Relaxed structures: Ag4SeTe

Films of Ag4SeTe with (010) faces were cut to different thicknesses. Each has the bulk's composition, and bare surfaces. Indices refer to the conventional cell of the ordered crystal (Pc). The in-plane lattice was held at the bulk's, and all atoms relaxed.

The (010) surface of Ag4SeTe (Pc), 4.3 Å film, relaxed in r2SCAN (VASP):
12
Lattice="7.8096 -0.0083 0 -2.9367 7.5271 0 0 0 16.4361" pbc="T T F"
Te 2.735 6.734 5.484
Ag 0.393 6.933 6.775
Ag 5.306 1.424 6.902
Ag 4.704 6.427 7.344
Ag 2.076 5.004 7.643
Se 4.278 3.553 7.735
Se -1.095 7.321 8.701
Ag -0.361 1.244 8.793
Ag 2.268 2.668 9.092
Ag -0.067 5.191 9.534
Ag 5.766 3.166 9.661
Te 0.298 2.974 10.952

The (010) surface of Ag4SeTe (Pc), 4.3 Å film, relaxed in PBEsol (VASP):
12
Lattice="7.6992 -0.0031 0 -2.8902 7.4197 0 0 0 16.4361" pbc="T T F"
Te 2.708 6.622 5.546
Ag 0.378 6.844 6.816
Ag 5.231 1.416 6.906
Ag 4.661 6.3 7.398
Se 4.226 3.544 7.694
Ag 2.032 4.94 7.691
Ag -0.372 1.232 8.745
Se -1.068 7.255 8.742
Ag 2.256 2.592 9.038
Ag -0.064 5.127 9.53
Ag 5.673 3.132 9.62
Te 0.303 2.914 10.89

The (010) surface of Ag4SeTe (Pc), 8.7 Å film, relaxed in r2SCAN (VASP):
24
Lattice="7.8096 -0.0083 0 -2.9367 7.5271 0 0 0 20.779" pbc="T T F"
Te 5.689 0.13 6.099
Ag 3.508 5.22 6.683
Ag 1.936 2.844 7.412
Ag -0.754 2.065 7.702
Se 4.491 3.176 7.738
Ag 0.979 6.266 7.702
Se 1.644 0.253 8.127
Ag -2.061 5.343 8.512
Ag 3.524 7.079 8.852
Te 0.391 4.105 9.383
Ag 3.823 0.985 9.482
Ag 3.632 3.887 10.108
Ag 1.195 0.128 10.671
Ag -1.55 4.752 11.296
Te 5.764 0.337 11.396
Ag 1.088 3.319 11.927
Ag 3.312 1.575 12.267
Se 4.08 4.012 12.652
Se -0.882 6.944 13.041
Ag 6.353 2.499 13.077
Ag 1.682 5.824 13.077
Ag 4.372 6.604 13.367
Ag 1.071 1.461 14.096
Te 0.316 3.898 14.68

The (010) surface of Ag4SeTe (Pc), 8.7 Å film, relaxed in PBEsol (VASP):
24
Lattice="7.6992 -0.0031 0 -2.8902 7.4197 0 0 0 20.779" pbc="T T F"
Te 5.483 0.146 6.216
Ag 3.421 5.167 6.776
Ag 2.085 2.773 7.549
Se 4.626 3.179 7.622
Ag -0.597 1.836 7.695
Ag 0.895 6.153 7.838
Se 1.634 0.283 8.377
Ag 5.628 5.296 8.707
Ag 3.405 6.9 8.951
Ag 3.969 1.158 9.325
Te 0.302 3.944 9.335
Ag 3.299 3.954 9.921
Ag 0.894 0.246 10.858
Te 5.597 0.232 11.443
Ag -1.326 4.869 11.454
Ag 1.001 3.192 11.828
Ag 3.223 1.587 12.072
Se 4.038 3.992 12.402
Ag 6.19 2.441 12.941
Ag 1.808 5.545 13.084
Ag 4.49 6.481 13.23
Se -0.669 6.891 13.157
Ag 1.016 1.458 14.003
Te 0.188 3.857 14.563
